Relaxed structures: Ga4BAs3Sb2

In Ga4BAs3Sb2, every Ga atom was replaced by Al or In. Each began in the structure of Ga4BAs3Sb2, and the atoms and the lattice relaxed within its symmetry.

Ga4BAs3Sb2 (Cm), relaxed in PBEsol (VASP):
{"group": "Cm", "cell": {"a": 13.291, "b": 3.993, "c": 9.801, "beta": 119.06}, "sites": [["As", "2a", 0.206, 0, 0.0567], ["As", "2a", 0.4005, 0, 0.831], ["As", "2a", 0.498, 0.5, 0.2322], ["B", "2a", 0.398, 0, 0.617], ["Ga", "2a", 0.0011, 0, 0.9842], ["Ga", "2a", 0.0909, 0.5, 0.3872], ["Ga", "2a", 0.2066, 0, 0.8077], ["Ga", "2a", 0.3056, 0.5, 0.2057], ["Sb", "2a", 0.0802, 0.5, 0.6476], ["Sb", "2a", 0.3131, 0.5, 0.4808]]}

Al4BAs3Sb2 (Cm), relaxed in PBEsol (VASP):
{"group": "Cm", "cell": {"a": 13.375, "b": 4.001, "c": 9.868, "beta": 119.06}, "sites": [["Al", "2a", 0.0016, 0, 0.9841], ["Al", "2a", 0.0896, 0.5, 0.3862], ["Al", "2a", 0.2077, 0, 0.8097], ["Al", "2a", 0.3063, 0.5, 0.2053], ["As", "2a", 0.206, 0, 0.0578], ["As", "2a", 0.401, 0, 0.8309], ["As", "2a", 0.4978, 0.5, 0.2305], ["B", "2a", 0.3977, 0, 0.617], ["Sb", "2a", 0.079, 0.5, 0.647], ["Sb", "2a", 0.3133, 0.5, 0.4815]]}

In4BAs3Sb2 (Cm), relaxed in PBEsol (VASP):
{"group": "Cm", "cell": {"a": 14.069, "b": 4.204, "c": 10.379, "beta": 118.47}, "sites": [["As", "2a", 0.0001, 0, 0.7698], ["As", "2a", 0.1027, 0.5, 0.1826], ["As", "2a", 0.2917, 0.5, 0.9411], ["B", "2a", 0.1018, 0.5, 0.382], ["In", "2a", 0.1913, 0, 0.7847], ["In", "2a", 0.2968, 0.5, 0.1971], ["In", "2a", 0.4056, 0, 0.6088], ["In", "2a", 0.4993, 0.5, 0.0226], ["Sb", "2a", 0.1801, 0, 0.5051], ["Sb", "2a", 0.4306, 0, 0.3563]]}

In4BAs3Sb2 (Cm), held on the lattice of Ga4BAs3Sb2, relaxed in r2SCAN (VASP):
{"group": "Cm", "cell": {"a": 13.328, "b": 4.007, "c": 9.826, "beta": 119.11}, "sites": [["As", "2a", 0.2118, 0, 0.0623], ["As", "2a", 0.398, 0, 0.8185], ["As", "2a", 0.4988, 0.5, 0.225], ["B", "2a", 0.3946, 0, 0.614], ["In", "2a", 0.0028, 0, 0.9751], ["In", "2a", 0.0916, 0.5, 0.389], ["In", "2a", 0.2058, 0, 0.8045], ["In", "2a", 0.3101, 0.5, 0.2215], ["Sb", "2a", 0.0686, 0.5, 0.6433], ["Sb", "2a", 0.3177, 0.5, 0.4967]]}

In4BAs3Sb2 (Cm), held on the lattice of Ga4BAs3Sb2, relaxed in PBEsol (VASP):
{"group": "Cm", "cell": {"a": 13.289, "b": 3.995, "c": 9.8, "beta": 119.09}, "sites": [["As", "2a", 0.2131, 0, 0.0633], ["As", "2a", 0.3977, 0, 0.818], ["As", "2a", 0.4983, 0.5, 0.2234], ["B", "2a", 0.3939, 0, 0.6131], ["In", "2a", 0.0035, 0, 0.9737], ["In", "2a", 0.0915, 0.5, 0.3882], ["In", "2a", 0.2055, 0, 0.8043], ["In", "2a", 0.3108, 0.5, 0.2244], ["Sb", "2a", 0.0676, 0.5, 0.6422], ["Sb", "2a", 0.3181, 0.5, 0.4993]]}
